Relaxed structures: FePdNi2

In FePdNi2, every Ni atom was replaced by Mn, Co or Pt. Each began in the structure of FePdNi2, and the atoms and the lattice relaxed within its symmetry.

FePdPt2 (P4/mmm), held on the lattice of FePdNi2, spin-polarized, relaxed in PBEsol (VASP):
{"group": "P4/mmm", "cell": {"a": 3.629, "c": 3.583}, "sites": [["Fe", "1a", 0, 0, 0], ["Pd", "1c", 0.5, 0.5, 0], ["Pt", "2e", 0, 0.5, 0.5]]}
